Relaxed structures: Sr2Cu3O4Br2

A uniaxial stress strained Sr2Cu3O4Br2 along [001]. Positive strain is tensile. The atoms and the rest of the lattice relaxed, so that the only stress is the imposed one.

Sr2Cu3O4Br2 (I4/mmm), spin-polarized, relaxed in PBEsol (VASP):
{"group": "I4/mmm", "cell": {"a": 5.449, "c": 13.362}, "sites": [["Br", "4d", 0, 0.5, 0.25], ["Cu", "2a", 0, 0, 0], ["Cu", "4c", 0, 0.5, 0], ["O", "8h", 0.2498, 0.2498, 0.5], ["Sr", "4e", 0, 0, 0.3689]]}

Sr2Cu3O4Br2 (I4/mmm), -1% uniaxial strain along [001], spin-polarized, relaxed in PBEsol (VASP):
{"group": "I4/mmm", "cell": {"a": 5.454, "c": 13.228}, "sites": [["Br", "4d", 0, 0.5, 0.25], ["Cu", "2a", 0, 0, 0], ["Cu", "4c", 0, 0.5, 0], ["O", "8h", 0.2499, 0.2499, 0.5], ["Sr", "4e", 0, 0, 0.3683]]}

Sr2Cu3O4Br2 (I4/mmm), -0.5% uniaxial strain along [001], spin-polarized, relaxed in PBEsol (VASP):
{"group": "I4/mmm", "cell": {"a": 5.451, "c": 13.295}, "sites": [["Br", "4d", 0, 0.5, 0.25], ["Cu", "2a", 0, 0, 0], ["Cu", "4c", 0, 0.5, 0], ["O", "8h", 0.2498, 0.2498, 0.5], ["Sr", "4e", 0, 0, 0.3686]]}

Sr2Cu3O4Br2 (I4/mmm), +0.5% uniaxial strain along [001], spin-polarized, relaxed in PBEsol (VASP):
{"group": "I4/mmm", "cell": {"a": 5.446, "c": 13.428}, "sites": [["Br", "4d", 0, 0.5, 0.25], ["Cu", "2a", 0, 0, 0], ["Cu", "4c", 0, 0.5, 0], ["O", "8h", 0.2497, 0.2497, 0.5], ["Sr", "4e", 0, 0, 0.3692]]}

Sr2Cu3O4Br2 (I4/mmm), +1% uniaxial strain along [001], spin-polarized, relaxed in PBEsol (VASP):
{"group": "I4/mmm", "cell": {"a": 5.444, "c": 13.495}, "sites": [["Br", "4d", 0, 0.5, 0.25], ["Cu", "2a", 0, 0, 0], ["Cu", "4c", 0, 0.5, 0], ["O", "8h", 0.2496, 0.2496, 0.5], ["Sr", "4e", 0, 0, 0.3695]]}

Sr2Cu3O4Br2 (I4/mmm), +1% uniaxial strain along [001], other dimensions held, spin-polarized, relaxed in PBEsol (VASP):
{"group": "I4/mmm", "cell": {"a": 5.449, "c": 13.495}, "sites": [["Br", "4d", 0, 0.5, 0.25], ["Cu", "2a", 0, 0, 0], ["Cu", "4c", 0, 0.5, 0], ["O", "8h", 0.2497, 0.2497, 0.5], ["Sr", "4e", 0, 0, 0.3695]]}
